Relaxed structures: Pd3Se4

A uniaxial stress strained Pd3Se4 along [100]. Positive strain is tensile. The atoms and the rest of the lattice relaxed, so that the only stress is the imposed one.

Pd3Se4 (C2/m), -0.5% uniaxial strain along [100], relaxed in r2SCAN:
{"group": "C2/m", "cell": {"a": 12.793, "b": 3.841, "c": 6.401, "beta": 118.84}, "sites": [["Pd", "2a", 0, 0, 0], ["Pd", "4i", 0.2384, 0.5, 0.7174], ["Se", "4i", 0.1164, 0, 0.4559], ["Se", "4i", 0.1387, 0.5, 0.9838]]}

Pd3Se4 (C2/m), -0.5% uniaxial strain along [100], relaxed in PBEsol:
{"group": "C2/m", "cell": {"a": 12.339, "b": 3.851, "c": 6.355, "beta": 118.9}, "sites": [["Pd", "2a", 0, 0, 0], ["Pd", "4i", 0.2353, 0.5, 0.7119], ["Se", "4i", 0.1103, 0, 0.456], ["Se", "4i", 0.1404, 0.5, 0.99]]}

Pd3Se4 (C2/m), -0.5% uniaxial strain along [100], relaxed in HSE06:
{"group": "C2/m", "cell": {"a": 12.784, "b": 3.839, "c": 6.347, "beta": 119.16}, "sites": [["Pd", "2a", 0, 0, 0], ["Pd", "4i", 0.2392, 0.5, 0.7172], ["Se", "4i", 0.1172, 0, 0.4565], ["Se", "4i", 0.141, 0.5, 0.9864]]}

Pd3Se4 (C2/m), -1% uniaxial strain along [100], relaxed in r2SCAN:
{"group": "C2/m", "cell": {"a": 12.728, "b": 3.847, "c": 6.405, "beta": 118.75}, "sites": [["Pd", "2a", 0, 0, 0], ["Pd", "4i", 0.2379, 0.5, 0.7169], ["Se", "4i", 0.1158, 0, 0.4558], ["Se", "4i", 0.1388, 0.5, 0.9847]]}

Pd3Se4 (C2/m), -1% uniaxial strain along [100], relaxed in PBEsol:
{"group": "C2/m", "cell": {"a": 12.277, "b": 3.859, "c": 6.362, "beta": 118.85}, "sites": [["Pd", "2a", 0, 0, 0], ["Pd", "4i", 0.2346, 0.5, 0.7115], ["Se", "4i", 0.11, 0, 0.4556], ["Se", "4i", 0.1406, 0.5, 0.991]]}

Pd3Se4 (C2/m), -1% uniaxial strain along [100], relaxed in HSE06:
{"group": "C2/m", "cell": {"a": 12.72, "b": 3.845, "c": 6.349, "beta": 119.06}, "sites": [["Pd", "2a", 0, 0, 0], ["Pd", "4i", 0.2387, 0.5, 0.7165], ["Se", "4i", 0.1165, 0, 0.4563], ["Se", "4i", 0.1412, 0.5, 0.9874]]}

Pd3Se4 (C2/m), -1.5% uniaxial strain along [100], relaxed in r2SCAN:
{"group": "C2/m", "cell": {"a": 12.664, "b": 3.853, "c": 6.41, "beta": 118.67}, "sites": [["Pd", "2a", 0, 0, 0], ["Pd", "4i", 0.2375, 0.5, 0.7164], ["Se", "4i", 0.1153, 0, 0.4556], ["Se", "4i", 0.139, 0.5, 0.9856]]}

Pd3Se4 (C2/m), -1.5% uniaxial strain along [100], relaxed in PBEsol:
{"group": "C2/m", "cell": {"a": 12.216, "b": 3.866, "c": 6.369, "beta": 118.81}, "sites": [["Pd", "2a", 0, 0, 0], ["Pd", "4i", 0.234, 0.5, 0.7112], ["Se", "4i", 0.1097, 0, 0.4553], ["Se", "4i", 0.1408, 0.5, 0.9919]]}

Pd3Se4 (C2/m), -1.5% uniaxial strain along [100], relaxed in HSE06:
{"group": "C2/m", "cell": {"a": 12.655, "b": 3.85, "c": 6.351, "beta": 118.96}, "sites": [["Pd", "2a", 0, 0, 0], ["Pd", "4i", 0.2382, 0.5, 0.7159], ["Se", "4i", 0.1158, 0, 0.456], ["Se", "4i", 0.1413, 0.5, 0.9885]]}

Pd3Se4 (C2/m), -1.5% uniaxial strain along [100], other dimensions held, relaxed in r2SCAN:
{"group": "C2/m", "cell": {"a": 12.664, "b": 3.836, "c": 6.374, "beta": 118.55}, "sites": [["Pd", "2a", 0, 0, 0], ["Pd", "4i", 0.2376, 0.5, 0.7155], ["Se", "4i", 0.1142, 0, 0.4559], ["Se", "4i", 0.1389, 0.5, 0.9854]]}

Pd3Se4 (C2/m), -1.5% uniaxial strain along [100], other dimensions held, relaxed in PBEsol:
{"group": "C2/m", "cell": {"a": 12.215, "b": 3.844, "c": 6.327, "beta": 118.59}, "sites": [["Pd", "2a", 0, 0, 0], ["Pd", "4i", 0.2342, 0.5, 0.7101], ["Se", "4i", 0.1084, 0, 0.4556], ["Se", "4i", 0.1407, 0.5, 0.9919]]}

Pd3Se4 (C2/m), -1.5% uniaxial strain along [100], other dimensions held, relaxed in HSE06:
{"group": "C2/m", "cell": {"a": 12.656, "b": 3.833, "c": 6.321, "beta": 118.87}, "sites": [["Pd", "2a", 0, 0, 0], ["Pd", "4i", 0.2383, 0.5, 0.715], ["Se", "4i", 0.1146, 0, 0.4565], ["Se", "4i", 0.1412, 0.5, 0.9885]]}
